Trigonal SrCaBr2Cl2 from first principles

SrCaBr2Cl2 was derived from SrCaCl4 (R-3m; itself made from CaF2 by substitution) by replacing 50% of the Cl by Br in an ordered pattern.

Quantum ESPRESSO relaxed the cell in PBE, with GBRV 1.5 ultrasoft PBE pseudopotentials, cutoffs of 40 Ry for the orbitals and 320 Ry for the density, and Gaussian smearing of 0.02 eV. That geometry also served for the hybrid HSE06@PBE (GPAW). A copy was also relaxed with the machine-learned potential MACE-MPA-0.

Computing times, on virtual CPUs of a shared server
Method | k-points | One run
PBE (Quantum ESPRESSO) | 6×6×6 | 3.1 min on 2 CPUs
SCAN (VASP) | 6×6×6 | not given
HSE06@PBE (GPAW) | 3×3×3 | not given
MACE-MPA-0 | n/a | under 1 s on 1 CPU
One run is the wall time to compute the 6-atom cell from scratch, at fixed geometry with those k-points, plus any analysis of its bands, orbitals and charges, which differs between methods.

A machine-learned potential finds that this structure, once disturbed, distorts and gains at least 34 meV per atom. The HSE06@PBE k-mesh misses a band edge, which was reached by a step of 0.25 eV along the PBE bands. The formation energy's elemental references include the Br2 molecule.

data_SrCaBr2Cl2
_symmetry_space_group_name_H-M 'R3m'
_symmetry_Int_Tables_number 160
_cell_length_a 5.058
_cell_length_b 5.058
_cell_length_c 24.359
_cell_angle_alpha 90
_cell_angle_beta 90
_cell_angle_gamma 120
loop_
_atom_site_label
_atom_site_fract_x
_atom_site_fract_y
_atom_site_fract_z
Br1 0 0 0.8781
Cl1 0 0 0.6278
Br2 0 0 0.371
Cl2 0 0 0.122
Ca1 0 0 0.0011
Sr1 0 0 0.5

Property | Method and value
Band gap (eV) | PBE gives 4.57, HSE06@PBE gives 5.72
Formation energy (eV/atom) | PBE gives −2.291, MACE-MPA-0 gives −2.366
Volume per atom (Å³) | PBE gives 29.98, MACE-MPA-0 gives 29.93

In PBE the gap is indirect; the valence edge is mainly Cl p and Br p.

At 0 K, MACE-MPA-0 finds almost no stiffness against one strain.